Relaxed structures: BaSbGaS4

In BaSbGaS4, one Ga atom in 4 was replaced by Zn, Ge or Cd. All runs used one cell of 28 atoms, in which the atoms and the lattice relaxed.

BaSbGaS4 (P21/m), relaxed in PBEsol:
{"group": "P2_1/m", "cell": {"a": 6.754, "b": 6.668, "c": 8.379, "beta": 107.89}, "sites": [["Ba", "2e", 0.2414, 0.75, 0.4554], ["Ga", "2e", 0.2498, 0.25, 0.1813], ["S", "2e", 0.0431, 0.25, 0.9099], ["S", "2e", 0.1045, 0.25, 0.3842], ["S", "4f", 0.4783, 0.5109, 0.2221], ["Sb", "2e", 0.2785, 0.75, 0.9989]]}

Zn substituting for Ga in BaSbGaS4 (P21/m), 1 in 4, relaxed in PBEsol:
28
Lattice="4.2613 0 7.9202 -6.7885 6.5417 0.0897 -6.7885 -6.5417 0.0897" pbc="T T T"
Sb -1.899 1.697 0.08
Sb -8.688 1.574 0.169
S -7.362 -1.635 0.828
S -7.26 4.906 0.795
Ga -5.546 -4.909 1.534
Ga -5.546 1.638 1.534
S -4.095 -3.185 1.802
S -4.095 -0.086 1.802
S -4.076 3.343 1.843
S -10.865 -0.072 1.933
S -0.283 1.63 3.043
S -7.071 1.641 3.132
Ba -6.274 -1.635 3.694
Ba -6.306 4.906 3.716
Ba -3 -4.813 4.412
Ba -3 1.543 4.412
S -2.234 -1.635 4.922
S -8.973 -1.635 5.089
S 1.604 0.098 6.173
S -5.296 -3.367 6.272
S -5.296 0.096 6.272
S -5.184 3.173 6.262
Zn -3.775 -1.635 6.537
Ga -3.726 4.906 6.572
S -2.019 -4.855 7.306
S -2.019 1.584 7.306
Sb -0.76 -1.635 7.931
Sb -7.382 -1.635 8.021

Ge substituting for Ga in BaSbGaS4 (P21/m), 1 in 4, relaxed in PBEsol:
28
Lattice="4.1841 0 7.8906 -6.6984 6.665 0.1099 -6.6984 -6.665 0.1099" pbc="T T T"
Sb -11.486 -1.666 0.23
Sb -8.452 -4.497 0.488
Sb -8.452 1.164 0.488
S -7.908 -1.666 0.71
S -7.137 4.999 0.823
Ga -5.317 -4.876 1.508
Ga -5.317 1.543 1.508
S -3.871 -3.238 1.964
S -3.871 -0.094 1.964
S -4.097 3.397 1.964
S -10.795 -0.065 2.074
S -0.45 1.88 2.743
S -7.149 1.453 2.853
Ba -6.261 -1.666 3.491
Ba -6.234 4.999 3.77
Ba -2.947 -5.098 4.488
Ba -2.947 1.765 4.488
S -8.929 -1.666 5.112
S -2.141 -1.666 5.103
S -5.174 -3.458 5.971
S -5.174 0.125 5.971
S 1.376 0.008 6.295
Ge -3.923 -1.666 6.367
S -5.322 3.324 6.405
Ga -3.777 4.999 6.585
S -1.986 -4.859 7.325
S -1.986 1.527 7.325
Sb -0.131 -1.666 7.749

Ge substituting for Ga in BaSbGaS4 (P21/m), 1 in 4, relaxed in r2SCAN:
28
Lattice="4.429 0 7.9674 -6.9988 6.7903 0.0624 -6.9988 -6.7903 0.0624" pbc="T T T"
Sb -12.065 -1.698 0.263
Sb -8.741 -4.515 0.388
Sb -8.741 1.119 0.388
S -8.227 -1.698 0.612
S -7.424 5.093 0.776
Ga -5.609 -4.961 1.466
Ga -5.609 1.566 1.466
S -4.172 -3.321 1.961
S -4.172 -0.074 1.961
S -11.403 -0.039 2.014
S -4.404 3.435 1.951
S -7.44 -4.848 2.808
S -7.44 1.453 2.808
Ba -6.57 -1.698 3.513
Ba -6.493 5.093 3.835
Ba -3.022 -5.19 4.434
Ba -3.022 1.795 4.434
S -9.4 -1.698 4.991
S -2.241 -1.698 5.043
S -5.227 -3.501 5.956
S -5.227 0.105 5.956
Ge -3.99 -1.698 6.335
S 1.587 -0.029 6.427
S -5.411 3.424 6.49
Ga -3.845 5.093 6.601
S -2.065 -4.959 7.358
S -2.065 1.564 7.358
Sb 0.05 -1.698 7.853

Ge substituting for Ga in BaSbGaS4 (P21/m), 1 in 4, relaxed in HSE06:
28
Lattice="4.529 0 7.9462 -7.1018 6.7975 0.0318 -7.1018 -6.7975 0.0318" pbc="T T T"
Sb -12.288 -1.699 0.213
Sb -8.815 -4.468 0.368
Sb -8.815 1.069 0.368
S -8.343 -1.699 0.569
S -7.52 5.098 0.77
Ga -5.695 -4.951 1.418
Ga -5.695 1.552 1.418
S -4.279 -3.295 1.921
S -4.279 -0.104 1.921
S -11.61 -0.038 1.947
S -4.508 3.437 1.915
S -7.533 -4.794 2.755
S -7.533 1.395 2.755
Ba -6.657 -1.699 3.508
Ba -6.527 5.098 3.819
Ba -3.026 -5.178 4.357
Ba -3.026 1.779 4.357
S -9.575 -1.699 4.926
S -2.178 -1.699 5.033
S -5.196 -3.503 5.878
S -5.196 0.104 5.878
Ge -3.972 -1.699 6.268
S 1.605 -0.052 6.463
S -5.497 3.451 6.495
Ga -3.898 5.098 6.588
S -2.079 -4.966 7.296
S -2.079 1.568 7.296
Sb 0.036 -1.699 7.757

Cd substituting for Ga in BaSbGaS4 (P21/m), 1 in 4, relaxed in PBEsol:
28
Lattice="4.3313 0 8.0104 -6.8217 6.5879 0.0455 -6.8217 -6.5879 0.0455" pbc="T T T"
Sb -5.029 -1.647 0.12
Sb -1.936 1.64 0.064
Sb -8.758 1.654 0.109
S -7.283 4.941 0.729
S -7.337 -1.647 0.993
Ga -5.599 -4.951 1.483
Ga -5.599 1.657 1.483
S -4.095 -3.257 1.774
S -4.095 -0.036 1.774
S -4.113 3.356 1.813
S -10.934 -0.062 1.858
S -0.232 1.62 3.099
S -7.053 1.674 3.144
Ba -6.351 4.941 3.7
Ba -6.127 -1.647 3.79
Ba -2.983 -4.897 4.406
Ba -2.983 1.603 4.406
S -2.408 -1.647 4.56
S -8.951 -1.647 5.008
S 1.687 0.052 6.231
S -5.362 -3.507 6.32
S -5.362 0.213 6.32
S -5.135 3.242 6.277
Cd -3.662 -1.647 6.619
Ga -3.624 4.941 6.572
S -2.016 -4.857 7.347
S -2.016 1.563 7.347
Sb -7.346 -1.647 8.064
